Relaxed structures: In2GaP3

Films of In2GaP3 with (11-20) faces were cut to different thicknesses. Each has the bulk's composition, and bare surfaces. Indices refer to the conventional cell of the ordered crystal (P3m1). On the cubic axes of the simpler crystal in which Ga and In aren't told apart, (11-20) is of the type {110}. The in-plane lattice was held at the bulk's, and all atoms relaxed.

The (11-20) surface of In2GaP3 (P3m1), 4.1 Å film, relaxed in PBEsol:
12
Lattice="9.9616 0 0 0 7.0191 0 0 0 15.0263" pbc="T T F"
P 4.388 1.068 6.209
P 0.983 5.637 6.185
P 7.462 3.296 6.449
Ga 6.468 1.324 7.207
In 3.267 6.054 7.164
In 9.808 3.677 7.272
In 9.808 0.168 7.754
Ga 6.468 4.833 7.819
In 3.267 2.545 7.862
P 7.462 6.806 8.577
P 0.983 2.128 8.841
P 4.388 4.578 8.817

The (11-20) surface of In2GaP3 (P3m1), 6.1 Å film, relaxed in PBEsol:
18
Lattice="9.9616 0 0 0 7.0191 0 0 0 17.0525" pbc="T T F"
P 4.314 1.218 6.218
P 0.803 5.891 6.199
P 7.318 3.459 6.428
In 9.797 3.667 6.818
In 3.25 6.029 6.773
Ga 6.502 1.331 6.966
In 3.559 2.146 8.526
P 0.993 2.17 8.526
Ga 6.738 4.489 8.526
P 4.357 4.56 8.526
In 0.086 6.805 8.526
P 7.46 6.828 8.526
Ga 6.502 1.331 10.086
In 9.797 3.667 10.234
In 3.25 6.029 10.279
P 7.318 3.459 10.624
P 4.314 1.218 10.834
P 0.803 5.891 10.853

The (11-20) surface of In2GaP3 (P3m1), 8.1 Å film, relaxed in PBEsol:
24
Lattice="9.9616 0 0 0 7.0191 0 0 0 19.0788" pbc="T T F"
P 0.824 5.876 6.144
P 4.327 1.208 6.182
P 7.301 3.466 6.482
In 9.758 3.733 6.942
In 3.233 6.073 6.876
Ga 6.46 1.36 7.084
In 0.031 6.896 8.348
In 3.466 2.239 8.353
Ga 6.693 4.569 8.487
P 0.931 2.231 8.586
P 4.331 4.603 8.586
P 7.434 6.881 8.596
P 4.331 1.093 10.493
P 7.434 3.371 10.483
P 0.931 5.741 10.493
Ga 6.693 1.059 10.591
In 0.031 3.387 10.731
In 3.466 5.748 10.726
Ga 6.46 4.869 11.995
In 9.758 0.224 12.137
In 3.233 2.564 12.203
P 7.301 6.975 12.597
P 0.824 2.367 12.935
P 4.327 4.717 12.897

The (11-20) surface of In2GaP3 (P3m1), 10.1 Å film, relaxed in PBEsol:
30
Lattice="9.9616 0 0 0 7.0191 0 0 0 21.105" pbc="T T F"
P 4.317 1.247 6.195
P 0.783 5.93 6.155
P 7.277 3.49 6.521
In 3.207 6.107 6.821
In 9.742 3.764 6.891
Ga 6.444 1.377 7.098
In 3.486 2.241 8.41
In 0.013 6.902 8.402
P 0.944 2.231 8.487
P 4.325 4.615 8.5
Ga 6.688 4.573 8.553
P 7.422 6.888 8.609
P 4.325 1.12 10.553
Ga 6.692 1.091 10.553
In 0.015 3.397 10.553
P 7.401 3.421 10.553
P 0.859 5.791 10.553
In 3.402 5.773 10.553
P 7.422 6.888 12.496
P 0.944 2.231 12.618
P 4.325 4.615 12.605
Ga 6.688 4.573 12.552
In 3.486 2.241 12.696
In 0.013 6.902 12.703
Ga 6.444 1.377 14.007
In 9.742 3.764 14.214
In 3.207 6.107 14.284
P 7.277 3.49 14.584
P 4.317 1.247 14.911
P 0.783 5.93 14.951
